Relaxed structures: NiCu2Al

The amount of Zn in NiCu2Al was varied, by putting it in place of one Al atom in cells of 32 and 16 atoms. In each cell the atoms and the lattice relaxed.

NiCu2Al (P4/mmm), relaxed in r2SCAN+rVV10:
{"group": "P4/mmm", "cell": {"a": 3.529, "c": 3.699}, "sites": [["Al", "1c", 0.5, 0.5, 0], ["Cu", "2e", 0, 0.5, 0.5], ["Ni", "1a", 0, 0, 0]]}

NiCu2Al (P4/mmm), relaxed in HSE03:
{"group": "P4/mmm", "cell": {"a": 3.538, "c": 3.802}, "sites": [["Al", "1c", 0.5, 0.5, 0], ["Cu", "2e", 0, 0.5, 0.5], ["Ni", "1a", 0, 0, 0]]}

Zn substituting for Al in NiCu2Al (P4/mmm), 12.5% Zn, relaxed in r2SCAN:
{"group": "I4/mmm", "cell": {"a": 10.002, "c": 7.424}, "sites": [["Al", "2b", 0, 0, 0.5], ["Al", "4c", 0, 0.5, 0], ["Al", "8h", 0.2499, 0.2499, 0.5], ["Cu", "16k", 0.1251, 0.3749, 0.25], ["Cu", "16m", 0.125, 0.125, 0.2493], ["Ni", "8i", 0, 0.2521, 0], ["Ni", "8j", 0, 0.2497, 0.5], ["Zn", "2a", 0, 0, 0]]}

Zn substituting for Al in NiCu2Al (P4/mmm), 12.5% Zn, relaxed in PBEsol:
{"group": "I4/mmm", "cell": {"a": 10.0, "c": 7.374}, "sites": [["Al", "2b", 0, 0, 0.5], ["Al", "4c", 0, 0.5, 0], ["Al", "8h", 0.2498, 0.2498, 0.5], ["Cu", "16k", 0.1251, 0.3749, 0.25], ["Cu", "16m", 0.1249, 0.1249, 0.2491], ["Ni", "8i", 0, 0.2519, 0], ["Ni", "8j", 0, 0.2497, 0.5], ["Zn", "2a", 0, 0, 0]]}

Zn substituting for Al in NiCu2Al (P4/mmm), 12.5% Zn, relaxed in r2SCAN+rVV10:
{"group": "I4/mmm", "cell": {"a": 9.974, "c": 7.394}, "sites": [["Al", "2b", 0, 0, 0.5], ["Al", "4c", 0, 0.5, 0], ["Al", "8h", 0.2498, 0.2498, 0.5], ["Cu", "16k", 0.1251, 0.3749, 0.25], ["Cu", "16m", 0.1249, 0.1249, 0.2492], ["Ni", "8i", 0, 0.2519, 0], ["Ni", "8j", 0, 0.2497, 0.5], ["Zn", "2a", 0, 0, 0]]}

Zn substituting for Al in NiCu2Al (P4/mmm), 12.5% Zn, relaxed in HSE06:
{"group": "I4/mmm", "cell": {"a": 9.994, "c": 7.605}, "sites": [["Al", "2b", 0, 0, 0.5], ["Al", "4c", 0, 0.5, 0], ["Al", "8h", 0.2498, 0.2498, 0], ["Cu", "16k", 0.1251, 0.3749, 0.25], ["Cu", "16m", 0.1251, 0.1251, 0.2495], ["Ni", "8i", 0, 0.2541, 0], ["Ni", "8j", 0, 0.2498, 0.5], ["Zn", "2a", 0, 0, 0]]}

Zn substituting for Al in NiCu2Al (P4/mmm), 12.5% Zn, relaxed in HSE03:
{"group": "I4/mmm", "cell": {"a": 10.004, "c": 7.605}, "sites": [["Al", "2b", 0, 0, 0.5], ["Al", "4c", 0, 0.5, 0], ["Al", "8h", 0.2498, 0.2498, 0], ["Cu", "16k", 0.1251, 0.3749, 0.25], ["Cu", "16m", 0.1251, 0.1251, 0.2495], ["Ni", "8i", 0, 0.254, 0], ["Ni", "8j", 0, 0.2497, 0.5], ["Zn", "2a", 0, 0, 0]]}

Zn substituting for Al in NiCu2Al (P4/mmm), 25% Zn, relaxed in r2SCAN:
{"group": "I4/mmm", "cell": {"a": 7.081, "c": 7.393}, "sites": [["Al", "2b", 0, 0, 0.5], ["Al", "4c", 0, 0.5, 0], ["Cu", "16n", 0, 0.2501, 0.2489], ["Ni", "8h", 0.2476, 0.2476, 0.5], ["Zn", "2a", 0, 0, 0]]}

Zn substituting for Al in NiCu2Al (P4/mmm), 25% Zn, relaxed in PBEsol:
{"group": "I4/mmm", "cell": {"a": 7.074, "c": 7.353}, "sites": [["Al", "2b", 0, 0, 0.5], ["Al", "4c", 0, 0.5, 0], ["Cu", "16n", 0, 0.25, 0.2488], ["Ni", "8h", 0.2478, 0.2478, 0.5], ["Zn", "2a", 0, 0, 0]]}

Zn substituting for Al in NiCu2Al (P4/mmm), 25% Zn, relaxed in r2SCAN+rVV10:
{"group": "I4/mmm", "cell": {"a": 7.06, "c": 7.365}, "sites": [["Al", "2b", 0, 0, 0.5], ["Al", "4c", 0, 0.5, 0], ["Cu", "16n", 0, 0.25, 0.2488], ["Ni", "8h", 0.2478, 0.2478, 0.5], ["Zn", "2a", 0, 0, 0]]}

Zn substituting for Al in NiCu2Al (P4/mmm), 25% Zn, relaxed in HSE06:
{"group": "I4/mmm", "cell": {"a": 7.107, "c": 7.515}, "sites": [["Al", "2b", 0, 0, 0.5], ["Al", "4c", 0, 0.5, 0], ["Cu", "16n", 0, 0.2504, 0.2483], ["Ni", "8h", 0.2455, 0.2455, 0.5], ["Zn", "2a", 0, 0, 0]]}

Zn substituting for Al in NiCu2Al (P4/mmm), 25% Zn, relaxed in HSE03:
{"group": "I4/mmm", "cell": {"a": 7.112, "c": 7.52}, "sites": [["Al", "2b", 0, 0, 0.5], ["Al", "4c", 0, 0.5, 0], ["Cu", "16n", 0, 0.2504, 0.2484], ["Ni", "8h", 0.2456, 0.2456, 0.5], ["Zn", "2a", 0, 0, 0]]}
